Ga4P2AsSb (I-4)

The starting structure is that of GaAs (F-43m), with 1/2 of the As replaced by P and 1/4 of the As replaced by Sb in one ordered arrangement.

Method
The geometry is from PBEsol (VASP, 450 eV cutoff) under symmetry constraints. Single-point runs followed with the hybrid HSE06@PBE (GPAW). Values from the machine-learned potential PET-MAD-S 1.6+D3(BJ) follow a separate relaxation.

Computing times, on virtual CPUs of a shared server
Method | k-points | One run
PBEsol (VASP) | 7×7×7 | not given
r2SCAN (GPAW) | 7×7×7 | 4.2 min on 4 CPUs
HSE06@PBE (GPAW) | 4×4×4 | 3.8 min on 2 CPUs
PET-MAD-S 1.6+D3(BJ) | n/a | under 1 s on 1 CPU
One run is the wall time to compute the 8-atom cell from scratch, at fixed geometry with those k-points, plus any analysis of its bands, orbitals and charges, which differs between methods.

The formation energy's elemental references include orthorhombic P.

Structure
The crystal is tetragonal (I-4). Its primitive cell in JSON:
{"lattice_angstrom": [[-2.2742, 6.5288, 0.0], [-6.9135, 0.0, 0.0], [4.5939, -3.2644, 4.0046]], "species": ["P", "P", "Ga", "Ga", "Ga", "Ga", "As", "Sb"], "fractional": [[0.75, 0.25, 0.5], [0.0, 0.0, 0.0], [0.6544, 0.6177, 0.5137], [0.104, 0.1407, 0.4863], [0.3823, 0.896, 0.0367], [0.8593, 0.3456, 0.9633], [0.5, 0.5, 0.0], [0.25, 0.75, 0.5]]}

Properties
Property | PBEsol | HSE06@PBE | PET-MAD-S 1.6+D3(BJ)
Band gap (eV) | 0.69 | 1.44 | n/a
Formation energy (eV/atom) | −0.284 | n/a | −0.390
Volume per atom (Å³) | 22.59 | n/a | 22.43
Bulk modulus (GPa) | n/a | n/a | 68

In PBEsol the gap is direct. The tight-binding model GFN1-xTB disagrees on the volume per atom, giving 24.25 Å³.

Stability
At 0 K, PET-MAD-S 1.6+D3(BJ) finds no imaginary vibration in a supercell of 64 atoms.